Relaxed structures: Y3Au5

Films of Y3Au5 with (10-10) faces were cut to different thicknesses. Each has the bulk's composition, and bare surfaces. The in-plane lattice was held at the bulk's, and all atoms relaxed.

Y3Au5 (P-62m), relaxed in r2SCAN:
{"group": "P-62m", "cell": {"a": 7.371, "c": 3.758}, "sites": [["Au", "2d", "1/3", "2/3", 0.5], ["Au", "3g", 0, 0.2306, 0.5], ["Y", "3f", 0, 0.6194, 0]]}

The (10-10) surface of Y3Au5 (P-62m), 6.3 Å film, relaxed in r2SCAN:
8
Lattice="7.3705 0 0 0 3.7582 0 0 0 17.7841" pbc="T T F"
Au 7.309 1.879 6.61
Y 2.386 0 6.792
Au 4.593 1.879 7.392
Y 6.553 0 8.892
Au 1.721 1.879 8.892
Au 4.593 1.879 10.393
Y 2.386 0 10.992
Au 7.309 1.879 11.175

The (10-10) surface of Y3Au5 (P-62m), 6.3 Å film, relaxed in PBEsol:
8
Lattice="7.28 0 0 0 3.7361 0 0 0 17.7841" pbc="T T F"
Au 7.214 1.868 6.663
Y 2.349 0 6.789
Au 4.517 1.868 7.439
Y 6.488 0 8.892
Au 1.751 1.868 8.892
Au 4.517 1.868 10.345
Y 2.349 0 10.995
Au 7.214 1.868 11.121

The (10-10) surface of Y3Au5 (P-62m), 12.6 Å film, relaxed in r2SCAN:
16
Lattice="7.3705 0 0 0 3.7582 0 0 0 24.0886" pbc="T T F"
Au 7.299 1.879 6.532
Y 2.365 0 6.736
Au 4.499 1.879 7.548
Y 6.577 0 8.724
Au 1.877 1.879 8.898
Au 4.609 1.879 10.428
Au 7.343 1.879 10.968
Y 2.284 0 11.257
Y 5.969 0 12.831
Au 3.657 1.879 13.12
Au 0.924 1.879 13.661
Au 5.562 1.879 15.19
Y 2.891 0 15.365
Au 0.814 1.879 16.541
Y 6.05 0 17.353
Au 3.614 1.879 17.556

The (10-10) surface of Y3Au5 (P-62m), 12.6 Å film, relaxed in PBEsol:
16
Lattice="7.28 0 0 0 3.7361 0 0 0 24.0886" pbc="T T F"
Au 7.208 1.868 6.619
Y 2.328 0 6.782
Au 4.451 1.868 7.58
Y 6.483 0 8.768
Au 1.881 1.868 8.932
Au 4.538 1.868 10.44
Au 7.255 1.868 10.969
Y 2.255 0 11.279
Y 5.895 0 12.81
Au 3.615 1.868 13.12
Au 0.898 1.868 13.649
Au 5.521 1.868 15.157
Y 2.843 0 15.321
Au 0.811 1.868 16.509
Y 5.968 0 17.307
Au 3.568 1.868 17.47

The (10-10) surface of Y3Au5 (P-62m), 18.9 Å film, relaxed in r2SCAN:
24
Lattice="7.3705 0 0 0 3.7582 0 0 0 30.3932" pbc="T T F"
Au 7.282 1.879 6.517
Y 2.387 0 6.649
Au 4.5 1.879 7.519
Y 6.581 0 8.72
Au 1.832 1.879 8.803
Au 4.669 1.879 10.387
Au 0.046 1.879 10.973
Y 2.349 0 11.135
Y 5.931 0 12.758
Au 3.63 1.879 13.059
Au 0.821 1.879 13.732
Y 2.778 0 15.197
Au 5.611 1.879 15.197
Au 0.821 1.879 16.661
Au 3.63 1.879 17.334
Y 5.931 0 17.635
Y 2.349 0 19.258
Au 0.046 1.879 19.42
Au 4.669 1.879 20.006
Au 1.832 1.879 21.59
Y 6.581 0 21.673
Au 4.5 1.879 22.874
Y 2.387 0 23.744
Au 7.282 1.879 23.876

The (10-10) surface of Y3Au5 (P-62m), 18.9 Å film, relaxed in PBEsol:
24
Lattice="7.28 0 0 0 3.7361 0 0 0 30.3932" pbc="T T F"
Au 7.204 1.868 6.638
Y 2.348 0 6.743
Au 4.458 1.868 7.575
Y 6.493 0 8.792
Au 1.851 1.868 8.892
Au 4.568 1.868 10.423
Au 0.015 1.868 11.002
Y 2.29 0 11.222
Y 5.874 0 12.798
Au 3.603 1.868 13.091
Au 0.822 1.868 13.739
Y 2.747 0 15.197
Au 5.562 1.868 15.197
Au 0.822 1.868 16.654
Au 3.603 1.868 17.302
Y 5.874 0 17.595
Y 2.29 0 19.171
Au 0.015 1.868 19.391
Au 4.568 1.868 19.97
Au 1.851 1.868 21.501
Y 6.493 0 21.601
Au 4.458 1.868 22.818
Y 2.348 0 23.65
Au 7.204 1.868 23.755
